BaSrGaGe (Amm2)

This crystal was modelled from BaSrSnGe (Amm2) by replacing Sn by Ga.

Method
The geometry is from r2SCAN (our DFT code, 500 eV cutoff) under symmetry constraints. Values from the hybrid HSE06 (our DFT code) follow a separate relaxation.

Computing times, on virtual CPUs of a shared AMD EPYC server
Method | k-points | One run
r2SCAN (our DFT code) | 8×8×8 | 69 s on 1 CPU
MS-B86bl (VASP) | 8×8×8 | not given
r2SCAN+D3(BJ)-ATM+SOC (our DFT code) | 8×8×8 | 2.3 min on 1 CPU
HSE06 (our DFT code) | 7×7×7 | 65 s on 4 CPUs
HSE12s (our DFT code) | 7×7×7 | 66 s on 4 CPUs
One run is the wall time to compute the 4-atom cell from scratch, at fixed geometry with those k-points, plus any analysis of its bands, orbitals and charges, which differs between methods.

The plasma energy is the unscreened one, from the bands' slopes on the Fermi surface, which was sampled on a fine grid of its own, and not on the k-mesh. It is not the plasmon's energy, which is shifted by transitions between bands. Among metals that have been measured, Drude fits to optical data mostly come within 10% of such values for simple and noble metals. They are up to about 40% lower for transition metals and their compounds, and lower still for strongly correlated ones. The mean over directions is a root mean square. The product ρλ of resistivity and mean free path follows from the Fermi surface alone, which was sampled on a fine grid of its own, and not on the k-mesh. It assumes one mean free path λ for all electrons, and gives neither ρ nor λ by itself. The smaller it is, the less resistivity a thin film's or wire's surfaces add. As a guide to real films it is rough: among metals that have been measured, fits to resistivity against thickness match it for some, and are larger for most, at times tenfold. The mean over directions is a harmonic one. HSE06 tends to make a metal's bands too wide and its moments too large, so a GGA is often nearer to measurement.

Structure
The crystal is orthorhombic (Amm2). Its primitive cell in extended XYZ format, in Å:
4
Lattice="4.3422 0 0 0 2.4116 6.2059 0 -2.4116 6.2059" pbc="T T T"
Ge 2.171 0 5.213
Sr 2.171 0 9.053
Ga 0 0 3.691
Ba 0 0 0.061

Properties
Property | r2SCAN | HSE06
Formation energy (eV/atom) | −0.619 | −0.552
Volume per atom (Å³) | 32.49 | 32.75
Drude plasma energy (mean over directions), in eV | 2.00 | n/a
Resistivity times mean free path, ρλ (mean over directions), in 10⁻¹⁶ Ω m² | 43.4 | n/a

It has no band gap in r2SCAN. It has none in HSE06 or HSE12s either. LDA in the program VASP disagrees on the volume per atom, giving 30.03 Å³.

Stability
At 0 K, r2SCAN finds no imaginary vibration in a supercell of 48 atoms.